Ba2IrRuIn4 (Amm2)

Ba2IrRuIn4 was built from Ba2IrPtIn4 (Amm2) by replacing Pt by Ru.

How was it computed?
We optimised the atoms and lattice with plane-wave r2SCAN in VASP, keeping the symmetry. For comparison we relaxed it with PBEsol (GPAW) and the machine-learned potential PET-OMat-S.

Computing times, on virtual CPUs of a shared Intel Xeon server
Method | k-points | One run
r2SCAN (VASP) | 4×8×8 | not given
r2SCAN (GPAW) | 4×8×8 | 6.4 min on 8 CPUs
PBEsol (GPAW) | 4×8×8 | 2.5 min on 8 CPUs
PET-OMat-S | n/a | under 1 s on 1 CPU
One run is the wall time to compute the 8-atom cell from scratch, at fixed geometry with those k-points, plus any analysis of its bands, orbitals and charges, which differs between methods.

The density of states is a broadened average over interpolated bands, and can be 20% or more from the value at the Fermi level itself.

Where are the atoms?
The crystal is orthorhombic (Amm2). Its primitive cell in extended XYZ format, in Å:
8
Lattice="0 0 8.0761 2.2205 5.8798 0 -2.2205 5.8798 0" pbc="T T T"
In 0 8.497 1.584
In 0 8.497 6.493
In 0 4.567 2.472
In 0 4.567 5.604
Ba 0 0.033 0
Ba 0 1.22 4.038
Ir 0 3.197 0
Ru 0 9.863 4.038

What does the calculation predict?
Method | Formation energy (eV/atom) | Volume per atom (Å³) | Bulk modulus (GPa) | Density of states at E_F (states/eV per atom)
r2SCAN | −0.376 | 26.36 | n/a | 0.61
PBEsol | −0.264 | 25.25 | n/a | 0.62
PET-OMat-S | −0.251 | 27.33 | 46 | n/a

It has no band gap in r2SCAN.

What is known of its stability?
At 0 K, PET-OMat-S finds no imaginary vibration in a supercell of 64 atoms.